Relaxed structures: Mo2VSe6

In Mo2VSe6, every Mo atom was replaced by Ti or W. Each began in the structure of Mo2VSe6, and the atoms and the lattice relaxed within its symmetry.

Ti2VSe6 (C2/m), spin-polarized, relaxed in rev-vdW-DF2 (VASP):
{"group": "C2/m", "cell": {"a": 16.005, "b": 3.44, "c": 7.447, "beta": 109.31}, "sites": [["Se", "4i", 0.0021, 0.5, 0.7568], ["Se", "4i", 0.1648, 0, 0.0795], ["Se", "4i", 0.166, 0, 0.5833], ["Ti", "4i", 0.1648, 0.5, 0.3301], ["V", "2a", 0, 0, 0]]}

Ti2VSe6 (C2/m), held on the lattice of Mo2VSe6, relaxed in rev-vdW-DF2 (VASP):
{"group": "C2/m", "cell": {"a": 16.265, "b": 3.293, "c": 7.525, "beta": 112.09}, "sites": [["Se", "4i", 0, 0.5, 0.2461], ["Se", "4i", 0.163, 0, 0.0752], ["Se", "4i", 0.1669, 0, 0.5858], ["Ti", "4i", 0.1657, 0.5, 0.3302], ["V", "2a", 0, 0, 0]]}
